Relaxed structures: SnO2

Shear strain was applied to SnO2 between [110] and [001]. The strain is the decrease of the right angle between them, in hundredths of a radian. Only the atoms relaxed in the strained cells.

SnO2 (P42/mnm), relaxed in LAK (VASP):
{"group": "P4_2/mnm", "cell": {"a": 4.78, "c": 3.213}, "sites": [["O", "4f", 0.1939, 0.8061, 0.5], ["Sn", "2a", 0, 0, 0]]}

SnO2 (P42/mnm), relaxed in PBEsol+D3 (SIESTA):
{"group": "P4_2/mnm", "cell": {"a": 4.787, "c": 3.259}, "sites": [["O", "4f", 0.193, 0.807, 0.5], ["Sn", "2a", 0, 0, 0]]}

SnO2 (P42/mnm), +0.75% shear strain between [110] and [001], relaxed in HSE06 (VASP):
{"group": "C2/m", "cell": {"a": 6.731, "b": 6.731, "c": 3.193, "beta": 90.43}, "sites": [["O", "4h", 0, 0.1939, 0.5], ["O", "4i", 0.1939, 0.5, 0.0013], ["Sn", "2a", 0, 0, 0], ["Sn", "2d", 0, 0.5, 0.5]]}

SnO2 (P42/mnm), +0.75% shear strain between [110] and [001], relaxed in PBEsol (GPAW):
{"group": "C2/m", "cell": {"a": 6.734, "b": 6.734, "c": 3.206, "beta": 90.43}, "sites": [["O", "4h", 0, 0.1938, 0.5], ["O", "4i", 0.1938, 0.5, 0.0014], ["Sn", "2a", 0, 0, 0], ["Sn", "2d", 0, 0.5, 0.5]]}

SnO2 (P42/mnm), +0.75% shear strain between [110] and [001], relaxed in r2SCAN (VASP):
{"group": "C2/m", "cell": {"a": 6.74, "b": 6.74, "c": 3.208, "beta": 90.43}, "sites": [["O", "4h", 0, 0.1941, 0.5], ["O", "4i", 0.1941, 0.5, 0.0013], ["Sn", "2a", 0, 0, 0], ["Sn", "2d", 0, 0.5, 0.5]]}

SnO2 (P42/mnm), +0.75% shear strain between [110] and [001], relaxed in LAK (VASP):
{"group": "C2/m", "cell": {"a": 6.76, "b": 6.76, "c": 3.213, "beta": 90.43}, "sites": [["O", "4h", 0, 0.1939, 0.5], ["O", "4i", 0.1939, 0.5, 0.0012], ["Sn", "2a", 0, 0, 0], ["Sn", "2d", 0, 0.5, 0.5]]}

SnO2 (P42/mnm), +0.75% shear strain between [110] and [001], relaxed in PBEsol+D3 (SIESTA):
{"group": "C2/m", "cell": {"a": 6.769, "b": 6.769, "c": 3.259, "beta": 90.43}, "sites": [["O", "4h", 0, 0.193, 0.5], ["O", "4i", 0.193, 0.5, 0.0015], ["Sn", "2a", 0, 0, 0], ["Sn", "2d", 0, 0.5, 0.5]]}

SnO2 (P42/mnm), +1.5% shear strain between [110] and [001], relaxed in HSE06 (VASP):
{"group": "C2/m", "cell": {"a": 6.731, "b": 6.731, "c": 3.193, "beta": 90.86}, "sites": [["O", "4h", 0, 0.1939, 0.5], ["O", "4i", 0.1939, 0.5, 0.0025], ["Sn", "2a", 0, 0, 0], ["Sn", "2d", 0, 0.5, 0.5]]}

SnO2 (P42/mnm), +1.5% shear strain between [110] and [001], relaxed in PBEsol (GPAW):
{"group": "C2/m", "cell": {"a": 6.734, "b": 6.734, "c": 3.206, "beta": 90.86}, "sites": [["O", "4h", 0, 0.1938, 0.5], ["O", "4i", 0.1938, 0.5, 0.0027], ["Sn", "2a", 0, 0, 0], ["Sn", "2d", 0, 0.5, 0.5]]}

SnO2 (P42/mnm), +1.5% shear strain between [110] and [001], relaxed in r2SCAN (VASP):
{"group": "C2/m", "cell": {"a": 6.74, "b": 6.74, "c": 3.208, "beta": 90.86}, "sites": [["O", "4h", 0, 0.1941, 0.5], ["O", "4i", 0.1942, 0.5, 0.0027], ["Sn", "2a", 0, 0, 0], ["Sn", "2d", 0, 0.5, 0.5]]}

SnO2 (P42/mnm), +1.5% shear strain between [110] and [001], relaxed in LAK (VASP):
{"group": "C2/m", "cell": {"a": 6.76, "b": 6.76, "c": 3.213, "beta": 90.86}, "sites": [["O", "4h", 0, 0.1939, 0.5], ["O", "4i", 0.1939, 0.5, 0.0025], ["Sn", "2a", 0, 0, 0], ["Sn", "2d", 0, 0.5, 0.5]]}

SnO2 (P42/mnm), +1.5% shear strain between [110] and [001], relaxed in PBEsol+D3 (SIESTA):
{"group": "C2/m", "cell": {"a": 6.769, "b": 6.769, "c": 3.259, "beta": 90.86}, "sites": [["O", "4h", 0, 0.193, 0.5], ["O", "4i", 0.193, 0.5, 0.0029], ["Sn", "2a", 0, 0, 0], ["Sn", "2d", 0, 0.5, 0.5]]}

SnO2 (P42/mnm), +2.25% shear strain between [110] and [001], relaxed in HSE06 (VASP):
{"group": "C2/m", "cell": {"a": 6.731, "b": 6.731, "c": 3.193, "beta": 91.29}, "sites": [["O", "4h", 0, 0.1939, 0.5], ["O", "4i", 0.194, 0.5, 0.0038], ["Sn", "2a", 0, 0, 0], ["Sn", "2d", 0, 0.5, 0.5]]}

SnO2 (P42/mnm), +2.25% shear strain between [110] and [001], relaxed in PBEsol (GPAW):
{"group": "C2/m", "cell": {"a": 6.734, "b": 6.734, "c": 3.206, "beta": 91.29}, "sites": [["O", "4h", 0, 0.1938, 0.5], ["O", "4i", 0.1938, 0.5, 0.0041], ["Sn", "2a", 0, 0, 0], ["Sn", "2d", 0, 0.5, 0.5]]}

SnO2 (P42/mnm), +2.25% shear strain between [110] and [001], relaxed in r2SCAN (VASP):
{"group": "C2/m", "cell": {"a": 6.741, "b": 6.74, "c": 3.208, "beta": 91.29}, "sites": [["O", "4h", 0, 0.1942, 0.5], ["O", "4i", 0.1942, 0.5, 0.004], ["Sn", "2a", 0, 0, 0], ["Sn", "2d", 0, 0.5, 0.5]]}

SnO2 (P42/mnm), +2.25% shear strain between [110] and [001], relaxed in LAK (VASP):
{"group": "C2/m", "cell": {"a": 6.76, "b": 6.76, "c": 3.213, "beta": 91.29}, "sites": [["O", "4h", 0, 0.1939, 0.5], ["O", "4i", 0.1939, 0.5, 0.0037], ["Sn", "2a", 0, 0, 0], ["Sn", "2d", 0, 0.5, 0.5]]}

SnO2 (P42/mnm), +2.25% shear strain between [110] and [001], relaxed in PBEsol+D3 (SIESTA):
{"group": "C2/m", "cell": {"a": 6.77, "b": 6.769, "c": 3.26, "beta": 91.29}, "sites": [["O", "4h", 0, 0.193, 0.5], ["O", "4i", 0.193, 0.5, 0.0043], ["Sn", "2a", 0, 0, 0], ["Sn", "2d", 0, 0.5, 0.5]]}
